Relaxed structures: Zr4C2NO

The N and C atoms of Zr4C2NO were arranged in different patterns on the sites that they share. All patterns used one cell of 16 atoms with 6 of these sites, and the atoms and the lattice relaxed.

Zr4C2NO (Imma), relaxed in PBEsol:
{"group": "Imma", "cell": {"a": 6.51, "b": 9.235, "c": 6.541}, "sites": [["C", "4a", 0, 0, 0], ["C", "4c", 0.25, 0.25, 0.25], ["N", "4b", 0, 0, 0.5], ["O", "4d", 0.25, 0.25, 0.75], ["Zr", "4e", 0, 0.25, 0.0083], ["Zr", "4e", 0, 0.25, 0.4867], ["Zr", "8g", 0.25, 0.0055, 0.25]]}

Zr4C2NO (P-1), relaxed in PBEsol:
{"group": "P-1", "cell": {"a": 6.512, "b": 6.519, "c": 6.528, "alpha": 60.18, "beta": 60.1, "gamma": 60.05}, "sites": [["C", "1b", 0, 0, 0.5], ["C", "1c", 0, 0.5, 0], ["C", "1f", 0.5, 0, 0.5], ["C", "1h", 0.5, 0.5, 0.5], ["N", "1e", 0.5, 0.5, 0], ["N", "1g", 0, 0.5, 0.5], ["O", "1a", 0, 0, 0], ["O", "1d", 0.5, 0, 0], ["Zr", "2i", 0.2441, 0.254, 0.2557], ["Zr", "2i", 0.2502, 0.739, 0.264], ["Zr", "2i", 0.2516, 0.2602, 0.7399], ["Zr", "2i", 0.2534, 0.7465, 0.7463]]}

Zr4C2NO (P2/m), relaxed in r2SCAN:
{"group": "P2/m", "cell": {"a": 5.696, "b": 3.28, "c": 5.719, "beta": 109.34}, "sites": [["C", "1c", 0, 0, 0.5], ["C", "1h", 0.5, 0.5, 0.5], ["N", "1d", 0.5, 0, 0], ["O", "1b", 0, 0.5, 0], ["Zr", "2m", 0.2609, 0, 0.2636], ["Zr", "2n", 0.2541, 0.5, 0.7417]]}

Zr4C2NO (P2/m), relaxed in PBEsol:
{"group": "P2/m", "cell": {"a": 5.654, "b": 3.256, "c": 5.666, "beta": 109.39}, "sites": [["C", "1c", 0, 0, 0.5], ["C", "1h", 0.5, 0.5, 0.5], ["N", "1d", 0.5, 0, 0], ["O", "1b", 0, 0.5, 0], ["Zr", "2m", 0.2599, 0, 0.2617], ["Zr", "2n", 0.2542, 0.5, 0.7433]]}
